Relaxed structures: Ga2Al2P3As

In Ga2Al2P3As, every As atom was replaced by N or Sb. Each began in the structure of Ga2Al2P3As, and the atoms and the lattice relaxed within its symmetry.

Ga2Al2P3As (R3m), relaxed in r2SCAN (our DFT code):
{"group": "R3m", "cell": {"a": 3.901, "c": 38.228}, "sites": [["Al", "3a", 0, 0, 0.0006], ["Al", "3a", 0, 0, 0.4983], ["As", "3a", 0, 0, 0.1876], ["Ga", "3a", 0, 0, 0.2517], ["Ga", "3a", 0, 0, 0.7494], ["P", "3a", 0, 0, 0.4364], ["P", "3a", 0, 0, 0.6874], ["P", "3a", 0, 0, 0.9386]]}

Ga2Al2P3As (R3m), relaxed in mBEEF (VASP):
{"group": "R3m", "cell": {"a": 3.9, "c": 38.272}, "sites": [["Al", "3a", 0, 0, 0.0006], ["Al", "3a", 0, 0, 0.4983], ["As", "3a", 0, 0, 0.1875], ["Ga", "3a", 0, 0, 0.2517], ["Ga", "3a", 0, 0, 0.7494], ["P", "3a", 0, 0, 0.4365], ["P", "3a", 0, 0, 0.6873], ["P", "3a", 0, 0, 0.9388]]}

Ga2Al2P3As (R3m), relaxed in rev-vdW-DF2 (CP2K):
{"group": "R3m", "cell": {"a": 3.933, "c": 38.519}, "sites": [["Al", "3a", 0, 0, 0.0007], ["Al", "3a", 0, 0, 0.4982], ["As", "3a", 0, 0, 0.1874], ["Ga", "3a", 0, 0, 0.252], ["Ga", "3a", 0, 0, 0.7493], ["P", "3a", 0, 0, 0.4364], ["P", "3a", 0, 0, 0.6871], ["P", "3a", 0, 0, 0.9389]]}

Ga2Al2P3N (R3m), relaxed in r2SCAN (our DFT code):
{"group": "R3m", "cell": {"a": 3.679, "c": 36.432}, "sites": [["Al", "3a", 0, 0, 0.5076], ["Al", "3a", 0, 0, 0.9974], ["Ga", "3a", 0, 0, 0.2413], ["Ga", "3a", 0, 0, 0.7526], ["N", "3a", 0, 0, 0.1872], ["P", "3a", 0, 0, 0.4431], ["P", "3a", 0, 0, 0.6882], ["P", "3a", 0, 0, 0.9326]]}

Ga2Al2P3N (R3m), relaxed in PBEsol (our DFT code):
{"group": "R3m", "cell": {"a": 3.671, "c": 36.408}, "sites": [["Al", "3a", 0, 0, 0.5078], ["Al", "3a", 0, 0, 0.9973], ["Ga", "3a", 0, 0, 0.2411], ["Ga", "3a", 0, 0, 0.7527], ["N", "3a", 0, 0, 0.187], ["P", "3a", 0, 0, 0.4432], ["P", "3a", 0, 0, 0.6884], ["P", "3a", 0, 0, 0.9325]]}

Ga2Al2P3N (R3m), relaxed in mBEEF (VASP):
{"group": "R3m", "cell": {"a": 3.676, "c": 36.287}, "sites": [["Al", "3a", 0, 0, 0.5075], ["Al", "3a", 0, 0, 0.9974], ["Ga", "3a", 0, 0, 0.2416], ["Ga", "3a", 0, 0, 0.7528], ["N", "3a", 0, 0, 0.1873], ["P", "3a", 0, 0, 0.443], ["P", "3a", 0, 0, 0.6878], ["P", "3a", 0, 0, 0.9326]]}

Ga2Al2P3N (R3m), relaxed in rev-vdW-DF2 (CP2K):
{"group": "R3m", "cell": {"a": 3.708, "c": 36.701}, "sites": [["Al", "3a", 0, 0, 0.0024], ["Al", "3a", 0, 0, 0.4924], ["Ga", "3a", 0, 0, 0.2474], ["Ga", "3a", 0, 0, 0.7587], ["N", "3a", 0, 0, 0.8131], ["P", "3a", 0, 0, 0.0671], ["P", "3a", 0, 0, 0.312], ["P", "3a", 0, 0, 0.5568]]}

Ga2Al2P3Sb (R3m), relaxed in PBEsol (our DFT code):
{"group": "R3m", "cell": {"a": 3.971, "c": 39.146}, "sites": [["Al", "3a", 0, 0, 0.5064], ["Al", "3a", 0, 0, 0.9981], ["Ga", "3a", 0, 0, 0.2522], ["Ga", "3a", 0, 0, 0.7441], ["P", "3a", 0, 0, 0.0586], ["P", "3a", 0, 0, 0.3128], ["P", "3a", 0, 0, 0.5666], ["Sb", "3a", 0, 0, 0.8111]]}

Ga2Al2P3Sb (R3m), relaxed in mBEEF (VASP):
{"group": "R3m", "cell": {"a": 3.986, "c": 39.205}, "sites": [["Al", "3a", 0, 0, 0.5061], ["Al", "3a", 0, 0, 0.9981], ["Ga", "3a", 0, 0, 0.2526], ["Ga", "3a", 0, 0, 0.7441], ["P", "3a", 0, 0, 0.0583], ["P", "3a", 0, 0, 0.313], ["P", "3a", 0, 0, 0.5664], ["Sb", "3a", 0, 0, 0.8114]]}

Ga2Al2P3Sb (R3m), relaxed in rev-vdW-DF2 (CP2K):
{"group": "R3m", "cell": {"a": 4.02, "c": 39.505}, "sites": [["Al", "3a", 0, 0, 0.002], ["Al", "3a", 0, 0, 0.4937], ["Ga", "3a", 0, 0, 0.2557], ["Ga", "3a", 0, 0, 0.748], ["P", "3a", 0, 0, 0.4337], ["P", "3a", 0, 0, 0.6871], ["P", "3a", 0, 0, 0.9416], ["Sb", "3a", 0, 0, 0.1882]]}

Ga2Al2P3Sb (R3m), held on the lattice of Ga2Al2P3As, relaxed in r2SCAN (our DFT code):
{"group": "R3m", "cell": {"a": 3.901, "c": 38.225}, "sites": [["Al", "3a", 0, 0, 0.5063], ["Al", "3a", 0, 0, 0.998], ["Ga", "3a", 0, 0, 0.2522], ["Ga", "3a", 0, 0, 0.744], ["P", "3a", 0, 0, 0.0588], ["P", "3a", 0, 0, 0.313], ["P", "3a", 0, 0, 0.5668], ["Sb", "3a", 0, 0, 0.811]]}

Ga2Al2P3Sb (R3m), held on the lattice of Ga2Al2P3As, relaxed in PBEsol (our DFT code):
{"group": "R3m", "cell": {"a": 3.894, "c": 38.166}, "sites": [["Al", "3a", 0, 0, 0.5066], ["Al", "3a", 0, 0, 0.9979], ["Ga", "3a", 0, 0, 0.2522], ["Ga", "3a", 0, 0, 0.7437], ["P", "3a", 0, 0, 0.0587], ["P", "3a", 0, 0, 0.313], ["P", "3a", 0, 0, 0.5671], ["Sb", "3a", 0, 0, 0.8107]]}

Ga2Al2P3Sb (R3m), held on the lattice of Ga2Al2P3As, relaxed in mBEEF (VASP):
{"group": "R3m", "cell": {"a": 3.9, "c": 38.27}, "sites": [["Al", "3a", 0, 0, 0.5064], ["Al", "3a", 0, 0, 0.9981], ["Ga", "3a", 0, 0, 0.2525], ["Ga", "3a", 0, 0, 0.7437], ["P", "3a", 0, 0, 0.0585], ["P", "3a", 0, 0, 0.3132], ["P", "3a", 0, 0, 0.5667], ["Sb", "3a", 0, 0, 0.8109]]}

Ga2Al2P3Sb (R3m), held on the lattice of Ga2Al2P3As, relaxed in rev-vdW-DF2 (CP2K):
{"group": "R3m", "cell": {"a": 3.934, "c": 38.515}, "sites": [["Al", "3a", 0, 0, 0.0021], ["Al", "3a", 0, 0, 0.4936], ["Ga", "3a", 0, 0, 0.2561], ["Ga", "3a", 0, 0, 0.7478], ["P", "3a", 0, 0, 0.4333], ["P", "3a", 0, 0, 0.6868], ["P", "3a", 0, 0, 0.9416], ["Sb", "3a", 0, 0, 0.1886]]}
